Relaxed structures: Cr2Rh3Zn

Films of Cr2Rh3Zn with (110) faces were cut to different thicknesses. Each has the bulk's composition, and bare surfaces. The in-plane lattice was held at the bulk's, and all atoms relaxed.

The (110) surface of Cr2Rh3Zn (P4/mmm), 4.2 Å film, spin-polarized, relaxed in PBEsol:
12
Lattice="8.8567 0 0 0 4.2247 0 0 0 15.1128" pbc="T T F"
Zn 4.428 2.112 6.339
Cr 1.536 2.112 6.45
Cr 7.321 2.112 6.45
Rh 2.85 0 6.631
Rh 6.007 0 6.631
Rh 0 0 6.69
Rh 0 2.112 8.422
Rh 2.85 2.112 8.482
Rh 6.007 2.112 8.482
Cr 1.536 0 8.663
Cr 7.321 0 8.663
Zn 4.428 0 8.774

The (110) surface of Cr2Rh3Zn (P4/mmm), 4.2 Å film, spin-polarized, relaxed in r2SCAN (doubtful):
12
Lattice="8.8771 0 0 0 4.2798 0 0 0 15.1128" pbc="T T F"
Zn 4.439 2.14 6.245
Cr 1.564 2.14 6.375
Cr 7.313 2.14 6.375
Rh 0 0 6.709
Rh 2.983 0 6.654
Rh 5.894 0 6.654
Rh 0 2.14 8.404
Rh 2.983 2.14 8.459
Rh 5.894 2.14 8.459
Cr 1.564 0 8.737
Cr 7.313 0 8.737
Zn 4.439 0 8.868

The (110) surface of Cr2Rh3Zn (P4/mmm), 6.3 Å film, spin-polarized, relaxed in PBEsol:
18
Lattice="8.8567 0 0 0 4.2247 0 0 0 17.2255" pbc="T T F"
Zn 4.428 2.112 6.328
Cr 1.536 2.112 6.455
Cr 7.321 2.112 6.455
Rh 2.904 0 6.606
Rh 5.953 0 6.606
Rh 0 0 6.699
Cr 1.558 0 8.613
Zn 4.428 0 8.613
Cr 7.299 0 8.613
Rh 0 2.112 8.613
Rh 2.88 2.112 8.613
Rh 5.977 2.112 8.613
Rh 0 0 10.527
Rh 2.904 0 10.619
Rh 5.953 0 10.619
Cr 1.536 2.112 10.77
Cr 7.321 2.112 10.77
Zn 4.428 2.112 10.898

The (110) surface of Cr2Rh3Zn (P4/mmm), 6.3 Å film, spin-polarized, relaxed in r2SCAN (doubtful):
18
Lattice="8.8771 0 0 0 4.2798 0 0 0 17.2255" pbc="T T F"
Cr 1.519 2.14 6.36
Zn 4.439 2.14 6.408
Cr 7.359 2.14 6.36
Rh 0 0 6.649
Rh 2.949 0 6.594
Rh 5.928 0 6.594
Cr 1.541 0 8.613
Zn 4.439 0 8.613
Cr 7.336 0 8.613
Rh 0 2.14 8.613
Rh 2.899 2.14 8.613
Rh 5.978 2.14 8.613
Rh 0 0 10.576
Rh 2.949 0 10.631
Rh 5.928 0 10.631
Zn 4.439 2.14 10.817
Cr 1.519 2.14 10.865
Cr 7.359 2.14 10.865

The (110) surface of Cr2Rh3Zn (P4/mmm), 8.5 Å film, spin-polarized, relaxed in PBEsol:
24
Lattice="8.8567 0 0 0 4.2247 0 0 0 19.3383" pbc="T T F"
Zn 4.428 2.112 6.265
Cr 1.539 2.112 6.405
Cr 7.318 2.112 6.405
Rh 2.902 0 6.652
Rh 5.955 0 6.652
Rh 0 0 6.759
Rh 2.909 2.112 8.536
Rh 5.948 2.112 8.536
Rh 0 2.112 8.568
Cr 1.542 0 8.705
Zn 4.428 0 8.691
Cr 7.314 0 8.705
Cr 1.542 2.112 10.633
Zn 4.428 2.112 10.647
Cr 7.314 2.112 10.633
Rh 0 0 10.77
Rh 2.909 0 10.803
Rh 5.948 0 10.803
Rh 0 2.112 12.579
Rh 2.902 2.112 12.686
Rh 5.955 2.112 12.686
Cr 1.539 0 12.934
Cr 7.318 0 12.934
Zn 4.428 0 13.073

The (110) surface of Cr2Rh3Zn (P4/mmm), 8.5 Å film, spin-polarized, relaxed in r2SCAN (doubtful):
24
Lattice="8.8771 0 0 0 4.2798 0 0 0 19.3383" pbc="T T F"
Cr 1.533 2.14 6.306
Zn 4.439 2.14 6.295
Cr 7.344 2.14 6.306
Rh 2.977 0 6.628
Rh 5.9 0 6.628
Rh 0 0 6.67
Rh 2.938 2.14 8.531
Rh 5.939 2.14 8.531
Rh 0 2.14 8.551
Cr 1.518 0 8.66
Zn 4.439 0 8.709
Cr 7.359 0 8.66
Zn 4.439 2.14 10.629
Cr 1.518 2.14 10.678
Cr 7.359 2.14 10.678
Rh 0 0 10.787
Rh 2.938 0 10.807
Rh 5.939 0 10.807
Rh 0 2.14 12.669
Rh 2.977 2.14 12.71
Rh 5.9 2.14 12.71
Cr 1.533 0 13.032
Zn 4.439 0 13.043
Cr 7.344 0 13.032
